Relaxed structures: SnS2

Hydrostatic pressure was applied to SnS2. The atoms and the lattice relaxed at each pressure.

SnS2 (P63mc), relaxed in LDA (Quantum ESPRESSO):
{"group": "P6_3mc", "cell": {"a": 3.633, "c": 11.408}, "sites": [["S", "2a", 0, 0, 0.1288], ["S", "2b", "1/3", "2/3", 0.3713], ["Sn", "2b", "1/3", "2/3", 0.9999]]}

SnS2 (P63mc), at 2 GPa, relaxed in LDA (Quantum ESPRESSO):
{"group": "P6_3mc", "cell": {"a": 3.61, "c": 10.975}, "sites": [["S", "2a", 0, 0, 0.1341], ["S", "2b", "1/3", "2/3", 0.3662], ["Sn", "2b", "1/3", "2/3", 0.9998]]}

SnS2 (P63mc), at 4 GPa, relaxed in LDA (Quantum ESPRESSO):
{"group": "P6_3mc", "cell": {"a": 3.588, "c": 10.734}, "sites": [["S", "2a", 0, 0, 0.1372], ["S", "2b", "1/3", "2/3", 0.3631], ["Sn", "2b", "1/3", "2/3", 0.9996]]}

SnS2 (P63mc), at 6 GPa, relaxed in LDA (Quantum ESPRESSO):
{"group": "P6_3mc", "cell": {"a": 3.567, "c": 10.563}, "sites": [["S", "2a", 0, 0, 0.1396], ["S", "2b", "1/3", "2/3", 0.3609], ["Sn", "2b", "1/3", "2/3", 0.9995]]}
